Relaxed structures: SrHg2Al2

In SrHg2Al2, every Al atom was replaced by Mg, Ga or In. Each began in the structure of SrHg2Al2, and the atoms and the lattice relaxed within its symmetry.

SrHg2Al2 (I4/mmm), relaxed in PBEsol (our DFT code):
{"group": "I4/mmm", "cell": {"a": 4.334, "c": 12.194}, "sites": [["Al", "4d", 0, 0.5, 0.25], ["Hg", "4e", 0, 0, 0.3836], ["Sr", "2a", 0, 0, 0]]}

SrHg2Al2 (I4/mmm), relaxed in r2SCAN+rVV10 (our DFT code):
{"group": "I4/mmm", "cell": {"a": 4.351, "c": 12.172}, "sites": [["Al", "4d", 0, 0.5, 0.25], ["Hg", "4e", 0, 0, 0.3828], ["Sr", "2a", 0, 0, 0]]}

SrHg2Al2 (I4/mmm), relaxed in MS-PBEl (VASP):
{"group": "I4/mmm", "cell": {"a": 4.398, "c": 12.214}, "sites": [["Al", "4d", 0, 0.5, 0.25], ["Hg", "4e", 0, 0, 0.3814], ["Sr", "2a", 0, 0, 0]]}

SrHg2Al2 (I4/mmm), relaxed in HSE06 (our DFT code):
{"group": "I4/mmm", "cell": {"a": 4.366, "c": 12.353}, "sites": [["Al", "4d", 0, 0.5, 0.25], ["Hg", "4e", 0, 0, 0.3836], ["Sr", "2a", 0, 0, 0]]}

SrHg2Al2 (I4/mmm), relaxed in HSE12s (our DFT code):
{"group": "I4/mmm", "cell": {"a": 4.367, "c": 12.388}, "sites": [["Al", "4d", 0, 0.5, 0.25], ["Hg", "4e", 0, 0, 0.3839], ["Sr", "2a", 0, 0, 0]]}

SrHg2Mg2 (I4/mmm), relaxed in r2SCAN+rVV10 (our DFT code):
{"group": "I4/mmm", "cell": {"a": 4.507, "c": 12.75}, "sites": [["Hg", "4e", 0, 0, 0.3873], ["Mg", "4d", 0, 0.5, 0.25], ["Sr", "2a", 0, 0, 0]]}

SrHg2Mg2 (I4/mmm), relaxed in HSE12s (our DFT code):
{"group": "I4/mmm", "cell": {"a": 4.567, "c": 12.991}, "sites": [["Hg", "4e", 0, 0, 0.388], ["Mg", "4d", 0, 0.5, 0.25], ["Sr", "2a", 0, 0, 0]]}

SrHg2Ga2 (I4/mmm), unstable to distortion according to a learned potential, relaxed in PBEsol (our DFT code):
{"group": "I4/mmm", "cell": {"a": 4.438, "c": 11.931}, "sites": [["Ga", "4d", 0, 0.5, 0.25], ["Hg", "4e", 0, 0, 0.3828], ["Sr", "2a", 0, 0, 0]]}

SrHg2Ga2 (I4/mmm), unstable to distortion according to a learned potential, relaxed in r2SCAN+rVV10 (our DFT code):
{"group": "I4/mmm", "cell": {"a": 4.444, "c": 11.928}, "sites": [["Ga", "4d", 0, 0.5, 0.25], ["Hg", "4e", 0, 0, 0.3824], ["Sr", "2a", 0, 0, 0]]}

SrHg2Ga2 (I4/mmm), unstable to distortion according to a learned potential, relaxed in MS-PBEl (VASP):
{"group": "I4/mmm", "cell": {"a": 4.492, "c": 11.989}, "sites": [["Ga", "4d", 0, 0.5, 0.25], ["Hg", "4e", 0, 0, 0.3815], ["Sr", "2a", 0, 0, 0]]}

SrHg2Ga2 (I4/mmm), unstable to distortion according to a learned potential, relaxed in HSE06 (our DFT code):
{"group": "I4/mmm", "cell": {"a": 4.514, "c": 11.988}, "sites": [["Ga", "4d", 0, 0.5, 0.25], ["Hg", "4e", 0, 0, 0.3821], ["Sr", "2a", 0, 0, 0]]}

SrHg2Ga2 (I4/mmm), unstable to distortion according to a learned potential, relaxed in HSE12s (our DFT code):
{"group": "I4/mmm", "cell": {"a": 4.518, "c": 12.011}, "sites": [["Ga", "4d", 0, 0.5, 0.25], ["Hg", "4e", 0, 0, 0.3823], ["Sr", "2a", 0, 0, 0]]}

SrHg2In2 (I4/mmm), relaxed in r2SCAN+rVV10 (our DFT code):
{"group": "I4/mmm", "cell": {"a": 4.549, "c": 12.841}, "sites": [["Hg", "4e", 0, 0, 0.3924], ["In", "4d", 0, 0.5, 0.25], ["Sr", "2a", 0, 0, 0]]}

SrHg2In2 (I4/mmm), relaxed in MS-PBEl (VASP):
{"group": "I4/mmm", "cell": {"a": 4.602, "c": 12.905}, "sites": [["Hg", "4e", 0, 0, 0.3918], ["In", "4d", 0, 0.5, 0.25], ["Sr", "2a", 0, 0, 0]]}

SrHg2In2 (I4/mmm), relaxed in HSE06 (our DFT code):
{"group": "I4/mmm", "cell": {"a": 4.57, "c": 13.123}, "sites": [["Hg", "4e", 0, 0, 0.3934], ["In", "4d", 0, 0.5, 0.25], ["Sr", "2a", 0, 0, 0]]}

SrHg2In2 (I4/mmm), relaxed in HSE12s (our DFT code):
{"group": "I4/mmm", "cell": {"a": 4.574, "c": 13.135}, "sites": [["Hg", "4e", 0, 0, 0.3935], ["In", "4d", 0, 0.5, 0.25], ["Sr", "2a", 0, 0, 0]]}

SrHg2In2 (I4/mmm), held on the lattice of SrHg2Al2, relaxed in r2SCAN (our DFT code):
{"group": "I4/mmm", "cell": {"a": 4.373, "c": 12.22}, "sites": [["Hg", "4e", 0, 0, 0.3923], ["In", "4d", 0, 0.5, 0.25], ["Sr", "2a", 0, 0, 0]]}

SrHg2In2 (I4/mmm), held on the lattice of SrHg2Al2, relaxed in PBEsol (our DFT code):
{"group": "I4/mmm", "cell": {"a": 4.333, "c": 12.198}, "sites": [["Hg", "4e", 0, 0, 0.3928], ["In", "4d", 0, 0.5, 0.25], ["Sr", "2a", 0, 0, 0]]}

SrHg2In2 (I4/mmm), held on the lattice of SrHg2Al2, relaxed in r2SCAN+rVV10 (our DFT code):
{"group": "I4/mmm", "cell": {"a": 4.352, "c": 12.168}, "sites": [["Hg", "4e", 0, 0, 0.3923], ["In", "4d", 0, 0.5, 0.25], ["Sr", "2a", 0, 0, 0]]}

SrHg2In2 (I4/mmm), held on the lattice of SrHg2Al2, relaxed in MS-PBEl (VASP):
{"group": "I4/mmm", "cell": {"a": 4.399, "c": 12.21}, "sites": [["Hg", "4e", 0, 0, 0.3917], ["In", "4d", 0, 0.5, 0.25], ["Sr", "2a", 0, 0, 0]]}

SrHg2In2 (I4/mmm), held on the lattice of SrHg2Al2, relaxed in HSE06 (our DFT code):
{"group": "I4/mmm", "cell": {"a": 4.365, "c": 12.35}, "sites": [["Hg", "4e", 0, 0, 0.393], ["In", "4d", 0, 0.5, 0.25], ["Sr", "2a", 0, 0, 0]]}

SrHg2In2 (I4/mmm), held on the lattice of SrHg2Al2, relaxed in HSE12s (our DFT code):
{"group": "I4/mmm", "cell": {"a": 4.366, "c": 12.386}, "sites": [["Hg", "4e", 0, 0, 0.3932], ["In", "4d", 0, 0.5, 0.25], ["Sr", "2a", 0, 0, 0]]}
